Relaxed structures: MoCu3RuNi3

The Ru and Cu atoms of MoCu3RuNi3 were arranged in different patterns on the sites that they share. All patterns used one cell of 16 atoms with 8 of these sites, and the atoms and the lattice relaxed.

MoCu3RuNi3 (Amm2), spin-polarized, relaxed in PBEsol:
{"group": "Amm2", "cell": {"a": 8.348, "b": 5.117, "c": 8.879}, "sites": [["Cu", "2a", 0, 0, 0.0897], ["Cu", "2b", 0.5, 0, 0.0773], ["Cu", "4c", 0.2375, 0, 0.9178], ["Cu", "4c", 0.2396, 0, 0.417], ["Mo", "4e", 0.5, 0.2477, 0.827], ["Ni", "4d", 0, 0.2419, 0.3355], ["Ni", "8f", 0.2495, 0.2484, 0.1669], ["Ru", "2a", 0, 0, 0.596], ["Ru", "2b", 0.5, 0, 0.5749]]}

MoCu3RuNi3 (Aem2), relaxed in PBEsol:
{"group": "Aem2", "cell": {"a": 8.211, "b": 5.095, "c": 9.053}, "sites": [["Cu", "4c", 0.0029, 0.25, 0.3389], ["Cu", "4c", 0.237, 0.25, 0.1693], ["Cu", "4c", 0.4905, 0.25, 0.3296], ["Mo", "4b", 0.5, 0, 0.0767], ["Ni", "4a", 0, 0, 0.0809], ["Ni", "8d", 0.2491, 0.0055, 0.9171], ["Ru", "4c", 0.2509, 0.25, 0.6702]]}

MoCu3RuNi3 (Cm), relaxed in PBEsol:
{"group": "Cm", "cell": {"a": 8.95, "b": 5.132, "c": 8.253, "beta": 90.44}, "sites": [["Cu", "2a", 0.0813, 0.5, 0.4907], ["Cu", "2a", 0.0864, 0, 0.0006], ["Cu", "2a", 0.0907, 0.5, 0.0036], ["Cu", "2a", 0.4151, 0.5, 0.766], ["Cu", "2a", 0.4181, 0.5, 0.2375], ["Cu", "2a", 0.4226, 0, 0.2381], ["Mo", "4b", 0.3288, 0.2468, 0.5019], ["Ni", "4b", 0.165, 0.2531, 0.7515], ["Ni", "4b", 0.1714, 0.2446, 0.2496], ["Ni", "4b", 0.3305, 0.2472, 0.9993], ["Ru", "2a", 0.0761, 0, 0.5054], ["Ru", "2a", 0.4183, 0, 0.7533]]}
